Computed properties of AgAuGa2O4 (C2)

This crystal was modelled from AgBO2 (C2/c) by replacing 50% of the Ag by Au in an ordered pattern, then replacing B by Ga.

Method
VASP relaxed the cell in r2SCAN+D3(BJ), with PBE PAW potentials (O, Ga_d, Ag, Au), a 520 eV cutoff, Gaussian smearing of 0.02 eV. That geometry also served for the hybrid DD-PBE0 (VASP). A copy was also relaxed with rev-vdW-DF2 (VASP).

Computing times, on virtual CPUs of a shared Intel Xeon server
Method | k-points | One run
r2SCAN+D3(BJ) (VASP) | 5×5×6 | 4.1 min on 1 CPU
rev-vdW-DF2 (VASP) | 5×5×6 | 2.7 min on 1 CPU
r2SCAN+rVV10 (VASP) | 5×5×6 | 5.1 min on 1 CPU
MGGAC (VASP) | 5×5×6 | 4 min on 1 CPU
DD-PBE0 (VASP) | 3×3×4 | 1.8 min on 16 CPUs
One run is the wall time to compute the 8-atom cell from scratch, at fixed geometry with those k-points, plus any analysis of its bands, orbitals and charges, which differs between methods. One run of DD-PBE0 (VASP) leaves out the run for its permittivity.

The cell's proportions changed by 64% as it relaxed. The DD-PBE0 k-mesh misses a band edge, which was reached by a step of 0.24 eV along the r2SCAN+D3(BJ) bands. DD-PBE0 is a dielectric-dependent global hybrid on PBE, whose share of exact exchange is 1/ε∞. By the cell's electronic permittivity in PBEsol, 1/ε∞ is 18.5%.

Properties
Property | Method and value
Band gap (eV) | r2SCAN+D3(BJ) gives 0.85, DD-PBE0 gives 1.92, rev-vdW-DF2 gives 0.54
Formation energy (eV/atom) | r2SCAN+D3(BJ) gives −1.128, rev-vdW-DF2 gives −1.092
Volume per atom (Å³) | r2SCAN+D3(BJ) gives 15.21, rev-vdW-DF2 gives 15.67
Harmonic-mean electron mass (m_e) | r2SCAN+D3(BJ) gives 0.476, rev-vdW-DF2 gives 0.464

In r2SCAN+D3(BJ) the gap is indirect; the valence edge is mainly Ag d, O p and Au d. The hybrid HSE06+D3 in the program VASP has no result, as it relaxes the crystal to another structure.

Stability
At 0 K, the machine-learned potential MACE-MPA-0+D3(BJ) finds almost no stiffness against one strain.

Structure
The crystal is monoclinic (C2). Its primitive cell in extended XYZ format, in Å:
8
Lattice="3.4425 -3.5326 -0.2929 3.4425 3.5326 -0.2929 -1.8796 0 5.1623" pbc="T T T"
Ga 2.973 -0.267 0.998
Ga 2.033 0.201 3.579
O 3.475 -0.62 2.767
O 1.492 0.627 1.801
O 0.59 -0.62 4.391
O 4.453 0.627 0.194
Au 2.973 -2.973 0.998
Ag 2.033 3.025 3.579